Relaxed structures: In5Ga2AsSb6

In In5Ga2AsSb6, one Ga atom in 6 (next to 1 As and 3 Sb) was replaced by Al, Ge or Pb. All runs used one cell of 42 atoms, in which the atoms and the lattice relaxed.

In5Ga2AsSb6 (Cm), relaxed in r2SCAN+rVV10:
{"group": "Cm", "cell": {"a": 7.766, "b": 4.481, "c": 25.829, "beta": 95.75}, "sites": [["As", "2a", 0.1819, 0.5, 0.0457], ["Ga", "2a", 0.2137, 0.5, 0.1411], ["Ga", "2a", 0.4252, 0, 0.276], ["In", "2a", 0.0051, 0, 0.0156], ["In", "2a", 0.072, 0.5, 0.7161], ["In", "2a", 0.1391, 0, 0.4171], ["In", "2a", 0.2885, 0, 0.8656], ["In", "2a", 0.3554, 0.5, 0.5666], ["Sb", "2a", 0.0357, 0.5, 0.6068], ["Sb", "2a", 0.1025, 0, 0.3075], ["Sb", "2a", 0.2521, 0, 0.7561], ["Sb", "2a", 0.3193, 0.5, 0.4574], ["Sb", "2a", 0.391, 0, 0.1729], ["Sb", "2a", 0.4686, 0.5, 0.9054]]}

Al substituting for Ga (next to 1 As and 3 Sb) in In5Ga2AsSb6 (Cm), 1 in 6, relaxed in r2SCAN:
42
Lattice="-0.0045 -7.8013 0.0009 -6.7664 -3.9045 0.0013 -2.2523 -1.2984 -25.8288" pbc="T T T"
In -6.763 -9.104 -25.434
In -2.256 -9.096 -25.434
In -4.512 -5.202 -25.434
As -2.254 -3.899 -24.662
As -4.511 -7.801 -24.647
As -6.764 -3.902 -24.647
Ga -4.51 -7.801 -22.183
Ga -6.763 -3.902 -22.183
Al -2.253 -3.899 -22.206
Sb -4.519 -10.399 -21.359
Sb -6.759 -6.5 -21.359
Sb -2.256 -6.507 -21.36
Ga -4.515 -10.4 -18.696
Ga -6.762 -6.501 -18.696
Ga -2.255 -6.503 -18.697
Sb -6.768 -9.104 -17.874
Sb -4.51 -5.202 -17.875
Sb -2.254 -1.301 -17.876
In -6.768 -9.103 -15.044
In -4.51 -5.201 -15.045
In -2.253 -1.3 -15.046
Sb -4.514 -7.805 -14.009
Sb -6.767 -3.905 -14.009
Sb -2.257 -3.903 -14.009
In -4.511 -7.801 -11.188
In -6.764 -3.902 -11.188
In -2.254 -3.899 -11.189
Sb -6.768 -6.505 -10.155
Sb -2.258 -6.502 -10.155
Sb -4.511 -2.603 -10.155
In -4.513 -10.402 -7.329
In -6.766 -6.503 -7.33
In -2.256 -6.5 -7.33
Sb -6.77 -9.105 -6.301
Sb -4.513 -5.203 -6.301
Sb -2.256 -1.301 -6.302
In -6.768 -9.103 -3.472
In -4.511 -5.202 -3.472
In -2.254 -1.3 -3.473
Sb -2.258 -3.902 -2.45
Sb -6.771 -11.705 -2.449
Sb -4.513 -7.804 -2.45

Al substituting for Ga (next to 1 As and 3 Sb) in In5Ga2AsSb6 (Cm), 1 in 6, relaxed in PBEsol:
42
Lattice="-0.0053 -7.7618 0.0008 -6.7335 -3.8855 0.0012 -2.2414 -1.2924 -25.6918" pbc="T T T"
In -6.73 -9.058 -25.298
In -2.246 -9.05 -25.299
In -4.49 -5.176 -25.299
As -4.49 -7.762 -24.517
As -6.731 -3.883 -24.517
As -2.244 -3.88 -24.534
Ga -4.489 -7.762 -22.057
Ga -6.73 -3.882 -22.057
Al -2.243 -3.879 -22.079
Sb -4.5 -10.346 -21.246
Sb -6.725 -6.466 -21.246
Sb -2.246 -6.477 -21.247
Ga -4.494 -10.349 -18.593
Ga -6.73 -6.469 -18.593
Ga -2.245 -6.47 -18.593
Sb -6.736 -9.059 -17.783
Sb -4.489 -5.176 -17.784
Sb -2.243 -1.295 -17.784
In -6.736 -9.058 -14.968
In -4.489 -5.176 -14.969
In -2.243 -1.294 -14.97
Sb -4.493 -7.766 -13.937
Sb -6.734 -3.887 -13.937
Sb -2.247 -3.884 -13.936
In -4.49 -7.763 -11.132
In -6.731 -3.883 -11.132
In -2.244 -3.88 -11.132
Sb -6.735 -6.473 -10.102
Sb -2.248 -6.47 -10.101
Sb -4.489 -2.591 -10.102
In -4.492 -10.35 -7.292
In -6.733 -6.47 -7.293
In -2.246 -6.467 -7.293
Sb -6.738 -9.06 -6.267
Sb -4.491 -5.178 -6.267
Sb -2.245 -1.295 -6.268
In -6.735 -9.057 -3.454
In -4.49 -5.175 -3.455
In -2.242 -1.293 -3.456
Sb -6.739 -11.646 -2.435
Sb -4.492 -7.765 -2.436
Sb -2.248 -3.883 -2.436

Ge substituting for Ga (next to 1 As and 3 Sb) in In5Ga2AsSb6 (Cm), 1 in 6, relaxed in r2SCAN:
42
Lattice="0.0009 -7.8415 0.001 -6.7896 -3.9199 0.002 -2.2573 -1.3034 -25.7232" pbc="T T T"
In -6.775 -9.15 -25.33
In -2.257 -9.135 -25.331
In -4.528 -5.229 -25.33
As -4.521 -7.838 -24.578
As -6.784 -3.918 -24.578
As -2.255 -3.916 -24.54
Ga -4.522 -7.839 -22.126
Ga -6.785 -3.919 -22.126
Ge -2.257 -3.917 -22.055
Sb -4.558 -10.429 -21.261
Sb -2.256 -6.576 -21.262
Sb -6.746 -6.509 -21.259
Ga -6.791 -6.535 -18.578
Ga -2.258 -6.524 -18.581
Ga -4.515 -2.614 -18.581
Sb -6.781 -9.147 -17.815
Sb -2.258 -9.142 -17.816
Sb -4.523 -5.226 -17.816
In -6.786 -9.147 -14.973
In -2.261 -9.146 -14.974
In -4.523 -5.225 -14.974
Sb -4.524 -7.839 -13.962
Sb -6.787 -3.919 -13.962
Sb -2.259 -3.918 -13.964
In -4.525 -7.838 -11.134
In -6.787 -3.92 -11.134
In -2.259 -3.918 -11.136
Sb -6.786 -6.532 -10.118
Sb -2.26 -6.532 -10.127
Sb -4.524 -2.611 -10.126
In -6.788 -6.533 -7.289
In -2.262 -6.534 -7.3
In -4.525 -2.613 -7.3
Sb -6.788 -9.151 -6.284
Sb -2.264 -9.146 -6.285
Sb -4.522 -5.225 -6.284
In -6.789 -9.156 -3.458
In -2.269 -9.145 -3.459
In -4.519 -5.224 -3.458
Sb -4.533 -7.836 -2.445
Sb -6.789 -3.93 -2.445
Sb -2.254 -3.916 -2.446

Ge substituting for Ga (next to 1 As and 3 Sb) in In5Ga2AsSb6 (Cm), 1 in 6, relaxed in PBEsol:
42
Lattice="0.0025 -7.8012 0.0012 -6.7523 -3.8984 0.0024 -2.244 -1.2956 -25.597" pbc="T T T"
In -6.737 -9.1 -25.21
In -2.242 -9.087 -25.211
In -4.5 -5.198 -25.21
As -4.494 -7.795 -24.466
As -6.746 -3.895 -24.466
As -2.24 -3.894 -24.428
Ga -4.496 -7.797 -22.017
Ga -6.748 -3.896 -22.017
Ge -2.243 -3.896 -21.945
Sb -4.527 -10.375 -21.151
Sb -2.242 -6.537 -21.152
Sb -6.711 -6.475 -21.149
Ga -6.755 -6.501 -18.479
Ga -2.244 -6.489 -18.482
Ga -4.489 -2.601 -18.482
Sb -6.742 -9.099 -17.724
Sb -2.243 -9.093 -17.726
Sb -4.499 -5.199 -17.725
In -6.748 -9.1 -14.898
In -4.499 -5.199 -14.898
In -2.249 -1.298 -14.9
Sb -4.498 -7.799 -13.891
Sb -6.75 -3.898 -13.891
Sb -2.247 -3.899 -13.894
In -4.498 -7.798 -11.079
In -6.749 -3.899 -11.079
In -2.246 -3.898 -11.081
Sb -6.747 -6.497 -10.068
Sb -2.245 -6.499 -10.076
Sb -4.498 -2.597 -10.076
In -6.749 -6.498 -7.255
In -2.248 -6.5 -7.265
In -4.5 -2.598 -7.265
Sb -6.749 -9.101 -6.254
Sb -2.249 -9.098 -6.255
Sb -4.495 -5.196 -6.254
In -6.75 -9.105 -3.444
In -2.254 -9.096 -3.445
In -4.494 -5.195 -3.445
Sb -4.506 -7.794 -2.436
Sb -6.751 -3.906 -2.436
Sb -2.24 -3.894 -2.436

Pb substituting for Ga (next to 1 As and 3 Sb) in In5Ga2AsSb6 (Cm), 1 in 6, relaxed in r2SCAN:
42
Lattice="0.001 -7.8735 0.0008 -6.8187 -3.9359 0.0007 -2.2716 -1.3094 -25.8281" pbc="T T T"
In -6.797 -9.194 -25.494
In -2.27 -9.161 -25.494
In -4.562 -5.257 -25.492
As -2.27 -3.934 -24.836
As -4.544 -7.871 -24.691
As -6.818 -3.934 -24.691
Ga -4.545 -7.872 -22.229
Ga -6.819 -3.934 -22.229
Pb -2.271 -3.934 -22.092
Sb -4.753 -10.375 -21.284
Sb -2.272 -6.801 -21.284
Sb -6.607 -6.437 -21.284
Ga -4.571 -10.479 -18.612
Ga -2.27 -6.591 -18.613
Ga -6.788 -6.541 -18.612
Sb -6.835 -9.171 -17.839
Sb -4.523 -5.234 -17.839
Sb -2.271 -1.332 -17.84
In -6.831 -9.175 -14.995
In -4.532 -5.239 -14.994
In -2.272 -1.325 -14.995
Sb -6.817 -11.807 -14.009
Sb -4.544 -7.871 -14.009
Sb -2.272 -3.935 -13.967
In -6.817 -11.806 -11.176
In -4.543 -7.872 -11.176
In -2.273 -3.936 -11.141
Sb -4.55 -10.492 -10.163
Sb -6.811 -6.555 -10.17
Sb -2.271 -6.567 -10.163
In -4.55 -10.495 -7.332
In -6.815 -6.557 -7.342
In -2.273 -6.566 -7.332
Sb -6.821 -9.18 -6.336
Sb -4.545 -5.248 -6.336
Sb -2.271 -1.317 -6.337
In -6.819 -9.179 -3.507
In -4.551 -5.252 -3.507
In -2.269 -1.317 -3.508
Sb -6.818 -11.802 -2.507
Sb -4.538 -7.878 -2.508
Sb -2.28 -3.942 -2.505

Pb substituting for Ga (next to 1 As and 3 Sb) in In5Ga2AsSb6 (Cm), 1 in 6, relaxed in PBEsol:
42
Lattice="0.0023 -7.8333 0.0008 -6.7815 -3.9147 0.0016 -2.2559 -1.3021 -25.6908" pbc="T T T"
In -6.756 -9.145 -25.355
In -2.254 -9.112 -25.355
In -4.533 -5.227 -25.353
As -2.253 -3.911 -24.711
As -4.515 -7.829 -24.569
As -6.777 -3.911 -24.569
Ga -4.517 -7.83 -22.11
Ga -6.78 -3.913 -22.11
Pb -2.255 -3.913 -21.974
Sb -4.719 -10.323 -21.162
Sb -2.255 -6.76 -21.163
Sb -6.571 -6.404 -21.161
Ga -4.54 -10.427 -18.5
Ga -2.256 -6.554 -18.501
Ga -6.752 -6.51 -18.499
Sb -6.794 -9.125 -17.748
Sb -4.498 -5.209 -17.747
Sb -2.257 -1.324 -17.75
In -6.792 -9.129 -14.92
In -4.507 -5.214 -14.92
In -2.259 -1.321 -14.922
Sb -4.517 -7.833 -13.937
Sb -6.78 -3.914 -13.937
Sb -2.259 -3.917 -13.894
In -6.778 -11.746 -11.12
In -4.516 -7.833 -11.121
In -2.259 -3.916 -11.085
Sb -4.522 -10.439 -10.108
Sb -6.771 -6.521 -10.116
Sb -2.256 -6.534 -10.109
In -4.522 -10.44 -7.294
In -6.776 -6.523 -7.304
In -2.259 -6.531 -7.295
Sb -6.781 -9.131 -6.3
Sb -4.518 -5.22 -6.3
Sb -2.256 -1.309 -6.302
In -6.781 -9.129 -3.487
In -4.525 -5.222 -3.488
In -2.255 -1.307 -3.489
Sb -6.778 -11.739 -2.492
Sb -4.512 -7.834 -2.492
Sb -2.266 -3.918 -2.49

Pb substituting for Ga (next to 1 As and 3 Sb) in In5Ga2AsSb6 (Cm), 1 in 6, relaxed in r2SCAN+rVV10:
42
Lattice="0.0008 -7.8329 0.0006 -6.7832 -3.9158 0.0007 -2.2594 -1.3033 -25.6924" pbc="T T T"
In -6.763 -9.145 -25.355
In -2.258 -9.116 -25.355
In -4.536 -5.229 -25.353
As -2.257 -3.913 -24.697
As -4.52 -7.831 -24.566
As -6.782 -3.914 -24.566
Ga -6.782 -11.747 -22.115
Ga -4.522 -7.831 -22.115
Pb -2.259 -3.914 -21.961
Sb -4.733 -10.319 -21.174
Sb -2.26 -6.771 -21.175
Sb -6.568 -6.402 -21.174
Ga -4.548 -10.426 -18.516
Ga -2.259 -6.559 -18.517
Ga -6.753 -6.509 -18.516
Sb -6.802 -9.124 -17.751
Sb -2.26 -1.328 -17.751
Sb -4.499 -5.208 -17.75
In -6.797 -9.129 -14.921
In -4.508 -5.213 -14.92
In -2.261 -1.322 -14.921
Sb -4.521 -7.833 -13.939
Sb -6.783 -3.915 -13.94
Sb -2.261 -3.917 -13.892
In -6.782 -11.746 -11.121
In -4.52 -7.833 -11.121
In -2.261 -3.917 -11.08
Sb -4.527 -10.439 -10.11
Sb -6.774 -6.521 -10.117
Sb -2.26 -6.535 -10.11
In -4.526 -10.44 -7.294
In -6.778 -6.523 -7.303
In -2.26 -6.533 -7.294
Sb -6.786 -9.132 -6.301
Sb -4.52 -5.22 -6.301
Sb -2.259 -1.311 -6.301
In -6.783 -9.13 -3.487
In -4.526 -5.223 -3.487
In -2.256 -1.309 -3.487
Sb -6.782 -11.74 -2.49
Sb -4.514 -7.836 -2.49
Sb -2.267 -3.92 -2.487
